Relaxed structures: Rb2WO4

Biaxial strain was applied to Rb2WO4 in the (001) plane. Positive strain is tensile. The atoms and the rest of the lattice relaxed, so that the only stress is the imposed one.

Rb2WO4 (C2/m), relaxed in PBEsol (Quantum ESPRESSO):
{"group": "C2/m", "cell": {"a": 12.769, "b": 6.249, "c": 7.822, "beta": 115.89}, "sites": [["O", "4i", 0.0903, 0, 0.355], ["O", "4i", 0.1729, 0.5, 0.6246], ["O", "8j", 0.1419, 0.2329, 0.0777], ["Rb", "4i", 0.0111, 0.5, 0.2369], ["Rb", "4i", 0.1563, 0, 0.7463], ["W", "4i", 0.1745, 0, 0.2232]]}

Rb2WO4 (C2/m), +0.75% biaxial strain in the (001) plane, relaxed in PBEsol (Quantum ESPRESSO):
{"group": "C2/m", "cell": {"a": 12.863, "b": 6.296, "c": 7.818, "beta": 116.25}, "sites": [["O", "4i", 0.091, 0, 0.3553], ["O", "4i", 0.1735, 0.5, 0.6234], ["O", "8j", 0.1417, 0.2315, 0.0779], ["Rb", "4i", 0.011, 0.5, 0.2362], ["Rb", "4i", 0.1571, 0, 0.7474], ["W", "4i", 0.1744, 0, 0.2238]]}

Rb2WO4 (C2/m), +1.5% biaxial strain in the (001) plane, relaxed in PBEsol (Quantum ESPRESSO):
{"group": "C2/m", "cell": {"a": 12.959, "b": 6.343, "c": 7.818, "beta": 116.64}, "sites": [["O", "4i", 0.0921, 0, 0.3559], ["O", "4i", 0.1739, 0.5, 0.6227], ["O", "8j", 0.1416, 0.23, 0.0778], ["Rb", "4i", 0.011, 0.5, 0.2356], ["Rb", "4i", 0.1578, 0, 0.7485], ["W", "4i", 0.1744, 0, 0.2241]]}

Rb2WO4 (C2/m), +2.25% biaxial strain in the (001) plane, relaxed in PBEsol (Quantum ESPRESSO):
{"group": "C2/m", "cell": {"a": 13.055, "b": 6.39, "c": 7.81, "beta": 116.94}, "sites": [["O", "4i", 0.0923, 0, 0.356], ["O", "4i", 0.1749, 0.5, 0.6211], ["O", "8j", 0.1414, 0.2286, 0.0778], ["Rb", "4i", 0.0109, 0.5, 0.235], ["Rb", "4i", 0.159, 0, 0.7495], ["W", "4i", 0.174, 0, 0.2245]]}

Rb2WO4 (C2/m), +2.25% biaxial strain in the (001) plane, other dimensions held, relaxed in PBEsol (Quantum ESPRESSO):
{"group": "C2/m", "cell": {"a": 13.055, "b": 6.39, "c": 7.858, "beta": 116.41}, "sites": [["O", "4i", 0.092, 0, 0.3559], ["O", "4i", 0.1757, 0.5, 0.6223], ["O", "8j", 0.1419, 0.2286, 0.0798], ["Rb", "4i", 0.0115, 0.5, 0.2354], ["Rb", "4i", 0.1589, 0, 0.7495], ["W", "4i", 0.1742, 0, 0.2251]]}
